Relaxed structures: Mg4Si3GeN8

A uniaxial stress strained Mg4Si3GeN8 along [010]. Positive strain is tensile. Indices refer to the conventional cell of the ordered crystal (P1). The atoms and the rest of the lattice relaxed, so that the only stress is the imposed one.

Mg4Si3GeN8 (P1), -1.2% uniaxial strain along [010], relaxed in r2SCAN:
16
Lattice="5.2628 0 0.0005 -0.0059 -0.0099 6.5289 -0.0032 -5.0335 -0.0005" pbc="T T T"
N 2.35 -4.309 0.61
Si 2.249 -2.574 0.818
Mg 0.446 -0.019 0.805
N 0.568 -2.112 1.029
N 3.196 -2.123 2.231
Si 4.88 -2.592 2.427
Mg 3.064 -0.012 2.422
N 4.969 -4.324 2.565
N 0.243 -1.919 3.9
Mg 2.22 -2.529 4.066
Ge 0.367 -0.075 4.086
N 2.153 -4.639 4.263
N 4.666 -4.631 5.599
Si 2.994 -0.068 5.732
Mg 4.804 -2.534 5.759
N 2.861 -1.802 5.92

Mg4Si3GeN8 (P1), -1.2% uniaxial strain along [010], relaxed in PBEsol:
16
Lattice="5.2667 0.0001 0.0002 -0.0062 -0.0103 6.5488 -0.0033 -5.0416 -0.0003" pbc="T T T"
N 2.353 -4.317 0.613
Si 2.251 -2.577 0.82
Mg 0.444 -0.021 0.807
N 0.566 -2.114 1.031
N 3.196 -2.125 2.239
Si 4.884 -2.594 2.435
Mg 3.063 -0.013 2.429
N 4.974 -4.333 2.572
N 0.242 -1.924 3.916
Mg 2.225 -2.535 4.078
Ge 0.367 -0.074 4.099
N 2.158 -4.645 4.273
N 4.672 -4.637 5.617
Si 2.996 -0.067 5.748
Mg 4.809 -2.54 5.778
N 2.861 -1.807 5.935

Mg4Si3GeN8 (P1), +1.2% uniaxial strain along [010], relaxed in r2SCAN:
16
Lattice="5.3906 -0.0004 0.0001 -0.0066 -0.0105 6.4608 -0.0028 -5.0232 -0.0001" pbc="T T T"
N 2.396 -4.305 0.608
Si 2.308 -2.569 0.811
Mg 0.477 -0.012 0.793
N 0.609 -2.111 1.018
N 3.301 -2.124 2.207
Si 5.003 -2.586 2.4
Mg 3.162 -0.008 2.4
N 5.078 -4.319 2.536
N 0.261 -1.917 3.867
Mg 2.25 -2.52 4.018
Ge 0.377 -0.072 4.048
N 2.18 -4.632 4.215
N 4.751 -4.627 5.543
Mg 4.896 -2.524 5.703
Si 3.064 -0.069 5.668
N 2.94 -1.804 5.851

Mg4Si3GeN8 (P1), +1.2% uniaxial strain along [010], relaxed in PBEsol:
16
Lattice="5.3947 -0.0002 -0.0002 -0.0069 -0.0109 6.4776 -0.003 -5.0315 0.0003" pbc="T T T"
N 2.398 -4.313 0.611
Si 2.309 -2.572 0.813
Mg 0.475 -0.014 0.795
N 0.607 -2.113 1.02
N 3.301 -2.125 2.214
Si 5.006 -2.588 2.407
Mg 3.162 -0.01 2.405
N 5.081 -4.327 2.542
N 0.261 -1.922 3.88
Mg 2.255 -2.526 4.027
Ge 0.377 -0.071 4.059
N 2.184 -4.639 4.223
N 4.757 -4.632 5.559
Mg 4.901 -2.529 5.72
Si 3.066 -0.068 5.682
N 2.94 -1.808 5.864

Mg4Si3GeN8 (P1), +2.4% uniaxial strain along [010], relaxed in r2SCAN:
16
Lattice="5.4546 -0.0008 -0.0002 -0.0069 -0.0108 6.4309 -0.0026 -5.0159 0.0002" pbc="T T T"
N 2.421 -4.301 0.608
Si 2.337 -2.565 0.808
Mg 0.492 -0.007 0.787
N 0.629 -2.111 1.014
N 3.353 -2.123 2.196
Si 5.064 -2.581 2.388
Mg 3.211 -0.005 2.39
N 5.133 -4.315 2.523
N 0.269 -1.916 3.852
Mg 2.266 -2.513 3.996
Ge 0.381 -0.071 4.032
N 2.194 -4.628 4.194
N 4.795 -4.623 5.519
Si 3.098 -0.069 5.64
Mg 4.943 -2.516 5.68
N 2.978 -1.804 5.821

Mg4Si3GeN8 (P1), +2.4% uniaxial strain along [010], relaxed in PBEsol:
16
Lattice="5.4586 -0.0005 -0.0004 -0.0072 -0.0112 6.4464 -0.0028 -5.0241 0.0005" pbc="T T T"
N 2.422 -4.309 0.61
Si 2.338 -2.568 0.81
Mg 0.49 -0.009 0.789
N 0.627 -2.113 1.016
N 3.353 -2.125 2.202
Si 5.067 -2.584 2.394
Mg 3.21 -0.007 2.395
N 5.136 -4.323 2.528
N 0.269 -1.92 3.865
Mg 2.27 -2.519 4.004
Ge 0.382 -0.07 4.042
N 2.198 -4.634 4.201
N 4.8 -4.629 5.534
Mg 4.948 -2.522 5.695
Si 3.101 -0.068 5.652
N 2.979 -1.809 5.833

Mg4Si3GeN8 (P1), +2.4% uniaxial strain along [010], other dimensions held, relaxed in r2SCAN:
16
Lattice="5.4546 -0.0002 0.0003 -0.0064 -0.0102 6.4934 -0.0031 -5.0292 -0.0003" pbc="T T T"
N 2.426 -4.312 0.609
Si 2.339 -2.572 0.815
Mg 0.488 -0.005 0.796
N 0.626 -2.119 1.026
N 3.35 -2.131 2.214
Mg 3.204 -5.031 2.413
Si 5.066 -2.587 2.411
N 5.139 -4.325 2.552
N 0.263 -1.919 3.883
Mg 2.269 -2.517 4.037
Ge 0.379 -0.07 4.07
N 2.197 -4.642 4.24
N 4.798 -4.637 5.568
Mg 4.947 -2.521 5.732
Si 3.097 -0.068 5.697
N 2.974 -1.807 5.883

Mg4Si3GeN8 (P1), +2.4% uniaxial strain along [010], other dimensions held, relaxed in PBEsol:
16
Lattice="5.4586 0 0 -0.0068 -0.0106 6.5117 -0.0033 -5.0373 0" pbc="T T T"
N 2.427 -4.319 0.612
Si 2.339 -2.574 0.818
Mg 0.486 -0.007 0.798
N 0.624 -2.121 1.029
N 3.35 -2.133 2.221
Si 5.069 -2.59 2.418
Mg 3.207 -0.004 2.419
N 5.142 -4.333 2.558
N 0.263 -1.924 3.897
Mg 2.274 -2.523 4.048
Ge 0.379 -0.069 4.082
N 2.201 -4.649 4.25
N 4.803 -4.643 5.585
Mg 4.952 -2.526 5.75
Si 3.099 -0.068 5.712
N 2.975 -1.812 5.898
